Relaxed structures: Pd2Cu3

Shear strain was applied to Pd2Cu3 between [110] and [001]. The strain is the decrease of the right angle between them, in hundredths of a radian. Only the atoms relaxed in the strained cells.

Pd2Cu3 (P4/mmm), +1.12% shear strain between [110] and [001], relaxed in LDA (VASP):
{"group": "C2/m", "cell": {"a": 4.156, "b": 4.156, "c": 14.239, "beta": 90.64}, "sites": [["Cu", "2a", 0, 0, 0], ["Cu", "2d", 0, 0.5, 0.5], ["Cu", "4i", 0.0002, 0.5, 0.7051], ["Cu", "4i", 0.0006, 0.5, 0.9108], ["Pd", "4i", 0.0001, 0, 0.6027], ["Pd", "4i", 0.0004, 0, 0.8085]]}

Pd2Cu3 (P4/mmm), +2.25% shear strain between [110] and [001], relaxed in LDA (VASP):
{"group": "C2/m", "cell": {"a": 4.156, "b": 4.156, "c": 14.24, "beta": 91.29}, "sites": [["Cu", "2a", 0, 0, 0], ["Cu", "2d", 0, 0.5, 0.5], ["Cu", "4i", 0.0005, 0.5, 0.7051], ["Cu", "4i", 0.0013, 0.5, 0.9108], ["Pd", "4i", 0.0002, 0, 0.6028], ["Pd", "4i", 0.0008, 0, 0.8085]]}

Pd2Cu3 (P4/mmm), +3.38% shear strain between [110] and [001], relaxed in LDA (VASP):
{"group": "C2/m", "cell": {"a": 4.157, "b": 4.156, "c": 14.241, "beta": 91.94}, "sites": [["Cu", "2a", 0, 0, 0], ["Cu", "2d", 0, 0.5, 0.5], ["Cu", "4i", 0.0007, 0.5, 0.7051], ["Cu", "4i", 0.002, 0.5, 0.9108], ["Pd", "4i", 0.0002, 0, 0.6028], ["Pd", "4i", 0.0011, 0, 0.8085]]}
